Relaxed structures: He

In pure He, every He atom was replaced by Ne, Ar or Kr. Each began in the structure of He, and the atoms and the lattice relaxed within its symmetry.

He (P63/mmc), relaxed in rVV10 (VASP) (doubtful: two programs disagree under rVV10):
{"group": "P6_3/mmc", "cell": {"a": 2.579, "c": 4.192}, "sites": [["He", "2c", "1/3", "2/3", 0.25]]}

He (P63/mmc), relaxed in LDA (ABINIT):
{"group": "P6_3/mmc", "cell": {"a": 2.436, "c": 3.97}, "sites": [["He", "2c", "1/3", "2/3", 0.25]]}

Ne (P63/mmc), unstable to distortion according to a learned potential, relaxed in HSE06+D3 (VASP) (doubtful: two programs disagree under rVV10):
{"group": "P6_3/mmc", "cell": {"a": 2.963, "c": 4.824}, "sites": [["Ne", "2c", "1/3", "2/3", 0.25]]}

Ne (P63/mmc), unstable to distortion according to a learned potential, relaxed in rVV10 (VASP) (doubtful: two programs disagree under rVV10):
{"group": "P6_3/mmc", "cell": {"a": 2.873, "c": 4.682}, "sites": [["Ne", "2c", "1/3", "2/3", 0.25]]}

Ne (P63/mmc), unstable to distortion according to a learned potential, relaxed in r2SCAN+D3(BJ) (our DFT code) (doubtful: two programs disagree under rVV10):
{"group": "P6_3/mmc", "cell": {"a": 2.903, "c": 4.74}, "sites": [["Ne", "2c", "1/3", "2/3", 0.25]]}

Ne (P63/mmc), unstable to distortion according to a learned potential, relaxed in LDA (ABINIT):
{"group": "P6_3/mmc", "cell": {"a": 2.727, "c": 4.453}, "sites": [["Ne", "2c", "1/3", "2/3", 0.25]]}

Ar (P63/mmc), relaxed in HSE06+D3 (VASP) (doubtful: two programs disagree under rVV10):
{"group": "P6_3/mmc", "cell": {"a": 3.949, "c": 6.455}, "sites": [["Ar", "2c", "1/3", "2/3", 0.25]]}

Ar (P63/mmc), relaxed in rVV10 (VASP) (doubtful: two programs disagree under rVV10):
{"group": "P6_3/mmc", "cell": {"a": 3.66, "c": 5.975}, "sites": [["Ar", "2c", "1/3", "2/3", 0.25]]}

Ar (P63/mmc), relaxed in r2SCAN+D3(BJ) (our DFT code) (doubtful: two programs disagree under rVV10):
{"group": "P6_3/mmc", "cell": {"a": 3.745, "c": 6.115}, "sites": [["Ar", "2c", "1/3", "2/3", 0.25]]}

Ar (P63/mmc), relaxed in LDA (ABINIT):
{"group": "P6_3/mmc", "cell": {"a": 3.489, "c": 5.7}, "sites": [["Ar", "2c", "1/3", "2/3", 0.25]]}

Ar (P63/mmc), relaxed in r2SCAN+D4 (VASP):
{"group": "P6_3/mmc", "cell": {"a": 3.764, "c": 6.129}, "sites": [["Ar", "2c", "1/3", "2/3", 0.25]]}

Kr (P63/mmc), relaxed in rVV10 (VASP) (doubtful: two programs disagree under rVV10):
{"group": "P6_3/mmc", "cell": {"a": 3.915, "c": 6.403}, "sites": [["Kr", "2c", "1/3", "2/3", 0.25]]}

Kr (P63/mmc), relaxed in LDA (ABINIT):
{"group": "P6_3/mmc", "cell": {"a": 3.767, "c": 6.143}, "sites": [["Kr", "2c", "1/3", "2/3", 0.25]]}

Kr (P63/mmc), relaxed in r2SCAN+D4 (VASP):
{"group": "P6_3/mmc", "cell": {"a": 4.045, "c": 6.602}, "sites": [["Kr", "2c", "1/3", "2/3", 0.25]]}
